Relaxed structures: InS

In InS, every S atom was replaced by Se or Te. Each began in the structure of InS, and the atoms and the lattice relaxed within its symmetry.

InS (Pnnm), relaxed in LDA (VASP) (doubtful: it relaxed to a cell whose proportions differ from the given one's by over 8%):
{"group": "Pnnm", "cell": {"a": 4.257, "b": 10.638, "c": 3.921}, "sites": [["In", "4g", 0.1145, 0.1203, 0], ["S", "4g", 0.0038, 0.6495, 0]]}

InS (Pnnm), relaxed in SG4 (VASP) (doubtful: it relaxed to a cell whose proportions differ from the given one's by over 8%):
{"group": "Pnnm", "cell": {"a": 4.256, "b": 10.749, "c": 3.943}, "sites": [["In", "4g", 0.1161, 0.1205, 0], ["S", "4g", 0.0019, 0.3501, 0]]}

InS (Pnnm), relaxed in r2SCAN50 (our DFT code):
{"group": "Pnnm", "cell": {"a": 4.827, "b": 10.45, "c": 3.917}, "sites": [["In", "4g", 0.1259, 0.119, 0], ["S", "4g", 0.0588, 0.658, 0]]}

InS (Pnnm), relaxed in PBEsol+D3 (SIESTA) (doubtful: it relaxed to a cell whose proportions differ from the given one's by over 8%):
{"group": "Pnnm", "cell": {"a": 4.2, "b": 10.828, "c": 3.958}, "sites": [["In", "4g", 0.1046, 0.1209, 0], ["S", "4g", 0.0046, 0.3521, 0]]}

InSe (Pnnm), relaxed in LDA (VASP) (doubtful: it relaxed to a cell whose proportions differ from the given one's by over 8%):
{"group": "Pnnm", "cell": {"a": 4.364, "b": 11.006, "c": 4.097}, "sites": [["In", "4g", 0.1043, 0.1188, 0], ["Se", "4g", 0.002, 0.354, 0]]}

InSe (Pnnm), relaxed in SG4 (VASP) (doubtful: it relaxed to a cell whose proportions differ from the given one's by over 8%):
{"group": "Pnnm", "cell": {"a": 4.354, "b": 11.112, "c": 4.12}, "sites": [["In", "4g", 0.1057, 0.119, 0], ["Se", "4g", 0.0103, 0.3542, 0]]}

InSe (Pnnm), relaxed in r2SCAN+rVV10 (our DFT code):
{"group": "Pnnm", "cell": {"a": 4.596, "b": 11.09, "c": 4.128}, "sites": [["In", "4g", 0.1142, 0.1174, 0], ["Se", "4g", 0.0161, 0.6504, 0]]}

InSe (Pnnm), relaxed in PBEsol+D3 (SIESTA) (doubtful: it relaxed to a cell whose proportions differ from the given one's by over 8%):
{"group": "Pnnm", "cell": {"a": 4.343, "b": 11.222, "c": 4.144}, "sites": [["In", "4g", 0.0936, 0.119, 0], ["Se", "4g", 0.0036, 0.3545, 0]]}

InTe (Immm), relaxed in HSE06 (our DFT code):
{"group": "Immm", "cell": {"a": 4.46, "b": 4.463, "c": 12.01}, "sites": [["In", "4i", 0, 0, 0.1205], ["Te", "4i", 0, 0, 0.3583]]}

InTe (started in Immm), relaxed in r2SCAN50 (our DFT code):
{"group": "I4/mmm", "cell": {"a": 4.462, "c": 11.792}, "sites": [["In", "4e", 0, 0, 0.1187], ["Te", "4e", 0, 0, 0.3547]]}

InTe (started in Immm), relaxed in PBEsol+D3 (SIESTA):
{"group": "I4/mmm", "cell": {"a": 4.375, "c": 12.087}, "sites": [["In", "4e", 0, 0, 0.1199], ["Te", "4e", 0, 0, 0.3644]]}

InSe (Pnnm), held on the lattice of InS, relaxed in LDA (VASP) (doubtful: it relaxed to a cell whose proportions differ from the given one's by over 8%):
{"group": "Pnnm", "cell": {"a": 4.261, "b": 10.634, "c": 3.921}, "sites": [["In", "4g", 0.1027, 0.1194, 0], ["Se", "4g", 0.0273, 0.3592, 0]]}

InSe (Pnnm), held on the lattice of InS, relaxed in SG4 (VASP) (doubtful: it relaxed to a cell whose proportions differ from the given one's by over 8%):
{"group": "Pnnm", "cell": {"a": 4.26, "b": 10.748, "c": 3.942}, "sites": [["In", "4g", 0.1038, 0.1197, 0], ["Se", "4g", 0.0345, 0.3594, 0]]}

InSe (Pnnm), held on the lattice of InS, relaxed in r2SCAN+rVV10 (our DFT code):
{"group": "Pnnm", "cell": {"a": 4.455, "b": 10.734, "c": 3.957}, "sites": [["In", "4g", 0.1193, 0.1168, 0], ["Se", "4g", 0.0162, 0.3544, 0]]}

InSe (Pnnm), held on the lattice of InS, relaxed in HSE06 (our DFT code):
{"group": "Pnnm", "cell": {"a": 4.891, "b": 10.554, "c": 3.955}, "sites": [["In", "4g", 0.133, 0.115, 0], ["Se", "4g", 0.0144, 0.6487, 0]]}

InSe (Pnnm), held on the lattice of InS, relaxed in r2SCAN50 (our DFT code):
{"group": "Pnnm", "cell": {"a": 4.818, "b": 10.456, "c": 3.917}, "sites": [["In", "4g", 0.1344, 0.1142, 0], ["Se", "4g", 0.0162, 0.6505, 0]]}

InSe (Pnnm), held on the lattice of InS, relaxed in PBEsol+D3 (SIESTA) (doubtful: it relaxed to a cell whose proportions differ from the given one's by over 8%):
{"group": "Pnnm", "cell": {"a": 4.19, "b": 10.834, "c": 3.96}, "sites": [["In", "4g", 0.0521, 0.1228, 0], ["Se", "4g", 0.0153, 0.3617, 0]]}
